Relaxed structures: GaAl3PAs3

One point defect at a time was put into GaAl3PAs3: Ga vacancy; P-on-Ga antisite; As-on-Ga antisite. The perfect cell has 32 atoms. Its lattice was held, and the atoms relaxed.

A neutral Ga vacancy in GaAl3PAs3 (P3m1), 32-atom cell, spin-polarized, relaxed in r2SCAN:
{"group": "P3m1", "cell": {"a": 7.936, "c": 13.053}, "sites": [["Al", "1a", 0, 0, 0.506], ["Al", "1c", "2/3", "1/3", 0.2518], ["Al", "1c", "2/3", "1/3", 0.7441], ["Al", "3d", 0.0001, 0.5001, 0.5048], ["Al", "3d", 0.1656, 0.3311, 0.2493], ["Al", "3d", 0.1669, 0.3339, 0.7471], ["As", "1a", 0, 0, 0.1829], ["As", "1c", "2/3", "1/3", 0.4404], ["As", "1c", "2/3", "1/3", 0.9339], ["As", "3d", 0.1633, 0.3266, 0.937], ["As", "3d", 0.1662, 0.3323, 0.4395], ["As", "3d", 0.5002, 0.0004, 0.1879], ["Ga", "3d", 0.0001, 0.5, 0.0002], ["P", "1a", 0, 0, 0.6888], ["P", "3d", 0.0003, 0.5002, 0.6879]]}

A neutral Ga vacancy in GaAl3PAs3 (P3m1), 32-atom cell, spin-polarized, relaxed in PBEsol:
{"group": "P3m1", "cell": {"a": 7.929, "c": 13.029}, "sites": [["Al", "1a", 0, 0, 0.5071], ["Al", "1c", "2/3", "1/3", 0.2511], ["Al", "1c", "2/3", "1/3", 0.7447], ["Al", "3d", 0.0007, 0.5004, 0.5061], ["Al", "3d", 0.1631, 0.3262, 0.2478], ["Al", "3d", 0.1662, 0.3325, 0.7497], ["As", "1a", 0, 0, 0.1708], ["As", "1c", "2/3", "1/3", 0.4407], ["As", "1c", "2/3", "1/3", 0.9345], ["As", "3d", 0.0003, 0.5002, 0.1867], ["As", "3d", 0.1553, 0.3106, 0.9407], ["As", "3d", 0.1659, 0.3317, 0.4387], ["Ga", "3d", 0.0038, 0.5019, 0.9976], ["P", "1a", 0, 0, 0.6894], ["P", "3d", 0.0014, 0.5007, 0.6895]]}

A neutral P-on-Ga antisite in GaAl3PAs3 (P3m1), 32-atom cell, relaxed in r2SCAN:
{"group": "P3m1", "cell": {"a": 7.936, "c": 13.053}, "sites": [["Al", "1a", 0, 0, 0.5053], ["Al", "1c", "2/3", "1/3", 0.2516], ["Al", "1c", "2/3", "1/3", 0.7446], ["Al", "3d", 0.1668, 0.3335, 0.2529], ["Al", "3d", 0.1674, 0.3349, 0.7434], ["Al", "3d", 0.5004, 0.0007, 0.5055], ["As", "1a", 0, 0, 0.193], ["As", "1c", "2/3", "1/3", 0.4398], ["As", "1c", "2/3", "1/3", 0.9338], ["As", "3d", 0.0005, 0.5002, 0.1883], ["As", "3d", 0.167, 0.334, 0.4414], ["As", "3d", 0.1701, 0.3403, 0.9321], ["Ga", "3d", 0.5009, 0.0018, 0.0007], ["P", "1a", 0, 0, 0.6883], ["P", "1a", 0, 0, 0.9962], ["P", "3d", 0.5005, 0.001, 0.6877]]}

A neutral P-on-Ga antisite in GaAl3PAs3 (P3m1), 32-atom cell, relaxed in PBEsol:
{"group": "P3m1", "cell": {"a": 7.929, "c": 13.029}, "sites": [["Al", "1a", 0, 0, 0.5071], ["Al", "1c", "2/3", "1/3", 0.253], ["Al", "1c", "2/3", "1/3", 0.744], ["Al", "3d", 0.0003, 0.5002, 0.5056], ["Al", "3d", 0.1659, 0.3318, 0.2516], ["Al", "3d", 0.1676, 0.3353, 0.7441], ["As", "1a", 0, 0, 0.184], ["As", "1c", "2/3", "1/3", 0.4411], ["As", "1c", "2/3", "1/3", 0.9338], ["As", "3d", 0.0001, 0.5, 0.189], ["As", "3d", 0.1662, 0.3324, 0.4408], ["As", "3d", 0.1702, 0.3404, 0.9338], ["Ga", "3d", 0.5016, 0.0033, 0.0017], ["P", "1a", 0, 0, 0.6901], ["P", "1a", 0, 0, 0.9908], ["P", "3d", 0.5003, 0.0007, 0.688]]}

A neutral As-on-Ga antisite in GaAl3PAs3 (P3m1), 32-atom cell, relaxed in r2SCAN:
{"group": "P3m1", "cell": {"a": 7.936, "c": 13.053}, "sites": [["Al", "1a", 0, 0, 0.5047], ["Al", "1c", "2/3", "1/3", 0.2509], ["Al", "1c", "2/3", "1/3", 0.745], ["Al", "3d", 0.1676, 0.3352, 0.2544], ["Al", "3d", 0.1677, 0.3354, 0.7417], ["Al", "3d", 0.5007, 0.0014, 0.5056], ["As", "1a", 0, 0, 0.2009], ["As", "1a", 0, 0, 0.9982], ["As", "1c", "2/3", "1/3", 0.439], ["As", "1c", "2/3", "1/3", 0.9342], ["As", "3d", 0.0008, 0.5004, 0.1881], ["As", "3d", 0.1675, 0.335, 0.4423], ["As", "3d", 0.1739, 0.3477, 0.9294], ["Ga", "3d", 0.5007, 0.0014, 0.0004], ["P", "1a", 0, 0, 0.6878], ["P", "3d", 0.501, 0.002, 0.6872]]}

A neutral As-on-Ga antisite in GaAl3PAs3 (P3m1), 32-atom cell, relaxed in PBEsol:
{"group": "P3m1", "cell": {"a": 7.929, "c": 13.029}, "sites": [["Al", "1a", 0, 0, 0.5052], ["Al", "1c", "2/3", "1/3", 0.251], ["Al", "1c", "2/3", "1/3", 0.7447], ["Al", "3d", 0.1676, 0.3351, 0.2542], ["Al", "3d", 0.1677, 0.3354, 0.7416], ["Al", "3d", 0.5008, 0.0015, 0.5059], ["As", "1a", 0, 0, 0.1985], ["As", "1a", 0, 0, 0.9975], ["As", "1c", "2/3", "1/3", 0.4392], ["As", "1c", "2/3", "1/3", 0.9341], ["As", "3d", 0.0008, 0.5004, 0.188], ["As", "3d", 0.1674, 0.3348, 0.4424], ["As", "3d", 0.1739, 0.3478, 0.9297], ["Ga", "3d", 0.5009, 0.0017, 0.0004], ["P", "1a", 0, 0, 0.6883], ["P", "3d", 0.501, 0.002, 0.6876]]}
